Computed properties of Pb4CdS5 (R-3m)

Pb4CdS5 was derived from Pb4CdSe5 (R-3m) by replacing Se by S.

Structure relaxed by PBEsol in our DFT code. Also run on that structure: G0W0@PBE (VASP). Relaxed separately: the machine-learned potential PET-OMAD-S and r2SCAN (our DFT code).

Computing times, on virtual CPUs of a shared AMD EPYC server
Method | k-points | One run
PBEsol (our DFT code) | 7×7×7 | 43 s on 1 CPU
r2SCAN (our DFT code) | 7×7×7 | 70 s on 1 CPU
TASK (VASP) | 7×7×7 | not given
B1WC (VASP) | 4×4×4 | not given
HSE06 (VASP) | 4×4×4 | not given
G0W0@PBE (VASP) | 3×3×3 | not given
PET-OMAD-S | n/a | under 1 s on 1 CPU
One run is the wall time to compute the 10-atom cell from scratch, at fixed geometry with those k-points, plus any analysis of its bands, orbitals and charges, which differs between methods.

The G0W0@PBE gap is rough, as its basis and k-mesh aren't fully converged. Spin-orbit coupling is left out of the properties listed below, though the crystal holds Pb. The formation energy's elemental references include the S8 molecule.

data_Pb4CdS5
_symmetry_space_group_name_H-M 'R-3m'
_symmetry_Int_Tables_number 166
_cell_length_a 4.103
_cell_length_b 4.103
_cell_length_c 50.184
_cell_angle_alpha 90
_cell_angle_beta 90
_cell_angle_gamma 120
loop_
_atom_site_label
_atom_site_fract_x
_atom_site_fract_y
_atom_site_fract_z
S1 0 0 0.5
S2 0 0 0.0976
S3 0 0 0.3053
Cd1 0 0 0
Pb1 0 0 0.2012
Pb2 0 0 0.3964

Cd has 6 S at 2.76 Å; Pb has 6 S at 2.93 to 2.95 Å.

Property | PBEsol | G0W0@PBE | PET-OMAD-S | r2SCAN
Band gap (eV) | 0.39 | 0.76 | n/a | 0.85
Formation energy (eV/atom) | −0.553 | n/a | −0.543 | −0.690
Volume per atom (Å³) | 24.39 | n/a | 24.40 | 25.27
Bulk modulus (GPa) | 64 | n/a | 58 | n/a
Harmonic-mean electron mass (m_e) | n/a | n/a | n/a | 0.280
Harmonic-mean hole mass (m_e) | 0.22 | n/a | n/a | 0.26

In PBEsol the gap is nearly direct; the valence edge is mainly S p and Pb s; the conduction edge is mainly Pb p and S s. TASK in the program VASP disagrees on the band gap, giving 1.47 eV.

At 0 K, PBEsol finds no imaginary vibration at the zone centre.